Mg3Ru2PtSn3 (P-62m)

The starting structure is a calculated one from the Alexandria database (agm004503989).

Method
r2SCAN: meta-GGA DFT (our DFT code), gave the structure
PBEsol: plane-wave DFT (our DFT code), relaxed for itself
SevenNet-0: machine-learned potential, relaxed for itself

Computing times, on virtual CPUs of a shared AMD EPYC server
Method | k-points | One run
r2SCAN (our DFT code) | 5×5×9 | 42 s on 1 CPU
r2SCAN (VASP) | 5×5×9 | not given
PBEsol (our DFT code) | 5×5×9 | 24 s on 1 CPU
r2SCAN+SOC (our DFT code) | 5×5×9 | 2.9 min on 4 CPUs
HSE06 (our DFT code) | 5×5×9 | 2.1 min on 6 CPUs
HSE03 (our DFT code) | 5×5×9 | 69 s on 6 CPUs
SevenNet-0 | n/a | under 1 s on 1 CPU
One run is the wall time to compute the 9-atom cell from scratch, at fixed geometry with those k-points, plus any analysis of its bands, orbitals and charges, which differs between methods.

The density of states is a broadened average over interpolated bands, and can be 20% or more from the value at the Fermi level itself.

Properties
Property | r2SCAN | PBEsol | SevenNet-0
Formation energy (eV/atom) | −0.305 | −0.308 | −0.377
Volume per atom (Å³) | 17.72 | 17.49 | 18.02
Bulk modulus (GPa) | n/a | 118 | 100
Density of states at E_F (states/eV per atom) | 0.46 | 0.48 | n/a
Shear modulus (GPa) | n/a | 52 | 33
Debye temperature from elasticity (K) | n/a | 314 | 252
Highest phonon at Γ (cm⁻¹) | n/a | 324 | 291

It has no band gap in r2SCAN. It has none in HSE06 or HSE03 either. With 6×6×12 k-points in place of 5×5×9, r2SCAN gives a density of states at E_F of 0.39 states/eV per atom.

Stability
At 0 K, PBEsol finds no imaginary vibration at the zone centre.

Structure
The crystal is hexagonal (P-62m). Its primitive cell in POSCAR format:
Mg3Ru2PtSn3
1.0
7.4713 0 0
-3.7357 6.4704 0
0 0 3.2988
Mg Ru Sn Pt
3 2 3 1
Direct
0 0.7259 0
0.7259 0 0
0.2741 0.2741 0
0.6667 0.3333 0
0.3333 0.6667 0
0 0.3833 0.5
0.3833 0 0.5
0.6167 0.6167 0.5
0 0 0.5